Computed properties of Lu2CN2O2 (P63/mmc)

This crystal was built from Y2CN2O2 (P63/mmc) by replacing Y by In, then replacing In by Lu.

VASP relaxed the cell in r2SCAN, with PBE PAW potentials (C, N, O, Lu), a 520 eV cutoff, Gaussian smearing of 0.02 eV. That geometry also served for the hybrid HSE06 (VASP). A copy was also relaxed with PBEsol (VASP).

Computing times, on virtual CPUs of a shared Intel Xeon server
Method | k-points | One run
r2SCAN (VASP) | 8×8×2 | 4.3 min on 2 CPUs
PBEsol (VASP) | 8×8×2 | 6.2 min on 1 CPU
SCAN (VASP) | 8×8×2 | 4.3 min on 12 CPUs
DD-r2SCANH (VASP) | 5×5×1 | 7.5 min on 16 CPUs
HSE06 (VASP) | 5×5×1 | 9.6 min on 16 CPUs
One run is the wall time to compute the 14-atom cell from scratch, at fixed geometry with those k-points, plus any analysis of its bands, orbitals and charges, which differs between methods. One run of DD-r2SCANH (VASP) leaves out the run for its permittivity. Semilocal runs correct the energies, forces and stresses of HSE06 (VASP) for a coarse k-mesh, and a single run's time leaves them out.

The formation energy's elemental references include diamond-cubic C. The HSE06 k-mesh is coarse, which can put its gap about 0.05 eV off.

The crystal is hexagonal (P63/mmc). Its primitive cell in fractional coordinates:
a, b, c = 3.625, 3.625, 16.222 Å; α, β, γ = 90°, 90°, 120°
C 0 0 0.25
C 0 0 0.75
N 0 0 0.1742
N 0 0 0.8258
N 0 0 0.6742
N 0 0 0.3258
O 0.3333 0.6667 0.5513
O 0.6667 0.3333 0.4487
O 0.6667 0.3333 0.0513
O 0.3333 0.6667 0.9487
Lu 0.3333 0.6667 0.0883
Lu 0.6667 0.3333 0.9117
Lu 0.6667 0.3333 0.5883
Lu 0.3333 0.6667 0.4117

Lu has 3 N at 2.51 and 4 O at 2.18 to 2.26 Å.

Property | r2SCAN | HSE06 | PBEsol
Band gap (eV) | 4.25 | 5.16 | 3.73
Formation energy (eV/atom) | −2.412 | n/a | −2.220
Volume per atom (Å³) | 13.19 | n/a | 12.99
Mean static permittivity | n/a | n/a | 11.6
Harmonic-mean electron mass (m_e) | 0.621 | 0.614 | 0.622
Harmonic-mean hole mass (m_e) | 2.43 | 2.31 | n/a

In r2SCAN the gap is nearly direct; the valence edge is mainly N p.

At 0 K, r2SCAN finds it unstable against strain, though PBEsol finds no imaginary vibration at the zone centre.